Relaxed structures: Sc5CoAg4

Films of Sc5CoAg4 were cut with (110) or (101) faces. Each has the bulk's composition, and bare surfaces. Indices refer to the conventional cell of the ordered crystal (P4/mmm). The in-plane lattice was held at the bulk's, and all atoms relaxed.

Sc5CoAg4 (P4/mmm), spin-polarized, relaxed in PBEsol:
{"group": "P4/mmm", "cell": {"a": 3.249, "c": 17.393}, "sites": [["Ag", "2h", 0.5, 0.5, 0.1029], ["Ag", "2h", 0.5, 0.5, 0.3103], ["Co", "1d", 0.5, 0.5, 0.5], ["Sc", "1a", 0, 0, 0], ["Sc", "2g", 0, 0, 0.2073], ["Sc", "2g", 0, 0, 0.415]]}

The (110) surface of Sc5CoAg4 (P4/mmm), 9.2 Å film, spin-polarized, relaxed in r2SCAN:
40
Lattice="17.407 0 0 0 4.6786 0 0 0 19.892" pbc="T T F"
Sc 0 2.339 6.226
Sc 3.52 2.339 6.365
Sc 13.887 2.339 6.365
Ag 1.75 0 6.533
Ag 15.657 0 6.533
Sc 7.199 2.339 6.55
Sc 10.208 2.339 6.55
Ag 5.327 0 6.674
Ag 12.08 0 6.674
Co 8.703 0 6.801
Ag 1.685 2.339 8.575
Ag 15.722 2.339 8.575
Ag 5.267 2.339 8.713
Ag 12.14 2.339 8.713
Sc 0 0 8.769
Sc 3.464 0 8.788
Sc 7.182 0 8.841
Sc 10.225 0 8.841
Sc 13.943 0 8.788
Co 8.703 2.339 8.759
Co 8.703 0 11.133
Sc 0 2.339 11.123
Sc 3.464 2.339 11.104
Sc 7.182 2.339 11.051
Sc 10.225 2.339 11.051
Sc 13.943 2.339 11.104
Ag 5.267 0 11.179
Ag 12.14 0 11.179
Ag 1.685 0 11.317
Ag 15.722 0 11.317
Co 8.703 2.339 13.091
Ag 5.327 2.339 13.218
Ag 12.08 2.339 13.218
Sc 7.199 0 13.342
Sc 10.208 0 13.342
Ag 1.75 2.339 13.359
Ag 15.657 2.339 13.359
Sc 3.52 0 13.527
Sc 13.887 0 13.527
Sc 0 0 13.666

The (110) surface of Sc5CoAg4 (P4/mmm), 9.2 Å film, spin-polarized, relaxed in PBEsol:
40
Lattice="17.3928 0 0 0 4.5944 0 0 0 19.892" pbc="T T F"
Sc 0 2.297 6.238
Sc 3.543 2.297 6.381
Sc 13.85 2.297 6.381
Ag 1.737 0 6.57
Ag 15.655 0 6.57
Ag 5.33 0 6.739
Ag 12.063 0 6.739
Sc 7.227 2.297 6.652
Sc 10.166 2.297 6.652
Co 8.696 0 6.982
Ag 1.686 2.297 8.542
Ag 15.706 2.297 8.542
Ag 5.227 2.297 8.742
Ag 12.166 2.297 8.742
Sc 0 0 8.796
Sc 3.443 0 8.8
Sc 13.949 0 8.8
Co 8.696 2.297 8.768
Sc 7.192 0 8.879
Sc 10.2 0 8.879
Sc 7.192 2.297 11.013
Sc 10.2 2.297 11.013
Ag 5.227 0 11.15
Co 8.696 0 11.124
Ag 12.166 0 11.15
Sc 0 2.297 11.096
Sc 3.443 2.297 11.092
Sc 13.949 2.297 11.092
Ag 1.686 0 11.35
Ag 15.706 0 11.35
Co 8.696 2.297 12.91
Sc 7.227 0 13.24
Sc 10.166 0 13.24
Ag 5.33 2.297 13.153
Ag 12.063 2.297 13.153
Ag 1.737 2.297 13.322
Ag 15.655 2.297 13.322
Sc 3.543 0 13.511
Sc 13.85 0 13.511
Sc 0 0 13.654

The (101) surface of Sc5CoAg4 (P4/mmm), 9.6 Å film, spin-polarized, relaxed in r2SCAN:
30
Lattice="17.7185 0 0 0 3.3083 0 0 0 22.0385" pbc="T T F"
Ag 1.594 1.654 6.287
Sc 9.698 0 6.867
Ag 4.851 1.654 7.05
Sc 13.514 0 7.277
Sc 17.162 0 7.576
Sc 2.8 0 8.271
Co 8.533 1.654 8.291
Ag 11.511 1.654 8.454
Sc 6.627 0 8.889
Ag 15.23 1.654 8.925
Ag 0.746 1.654 9.608
Sc 9.534 0 10.032
Ag 4.323 1.654 10.092
Sc 13.066 0 10.478
Sc 16.524 0 11.019
Co 7.664 1.654 11.019
Sc 2.263 0 11.561
Ag 11.006 1.654 11.946
Sc 5.794 0 12.006
Ag 14.583 1.654 12.431
Sc 8.701 0 13.15
Ag 0.098 1.654 13.114
Ag 3.817 1.654 13.584
Co 6.796 1.654 13.748
Sc 12.529 0 13.768
Sc 15.885 0 14.463
Sc 1.814 0 14.762
Ag 10.477 1.654 14.988
Sc 5.631 0 15.171
Ag 13.735 1.654 15.752

The (101) surface of Sc5CoAg4 (P4/mmm), 9.6 Å film, spin-polarized, relaxed in PBEsol:
30
Lattice="17.6936 0 0 0 3.2487 0 0 0 22.0385" pbc="T T F"
Ag 1.462 1.624 6.332
Sc 9.544 0 7.026
Ag 4.762 1.624 6.979
Sc 13.392 0 7.404
Sc 17.058 0 7.627
Sc 2.772 0 8.234
Co 8.47 1.624 8.432
Ag 11.394 1.624 8.612
Sc 6.567 0 8.771
Ag 15.14 1.624 9.005
Ag 0.745 1.624 9.602
Ag 4.292 1.624 10.041
Sc 9.418 0 10.18
Sc 13 0 10.534
Sc 16.5 0 11.019
Co 7.654 1.624 11.019
Sc 2.308 0 11.505
Sc 5.889 0 11.858
Ag 11.015 1.624 11.998
Ag 14.562 1.624 12.437
Ag 0.167 1.624 13.033
Sc 8.741 0 13.268
Ag 3.913 1.624 13.427
Co 6.837 1.624 13.607
Sc 12.535 0 13.805
Sc 15.943 0 14.411
Sc 1.915 0 14.635
Sc 5.763 0 15.013
Ag 10.546 1.624 15.06
Ag 13.845 1.624 15.706
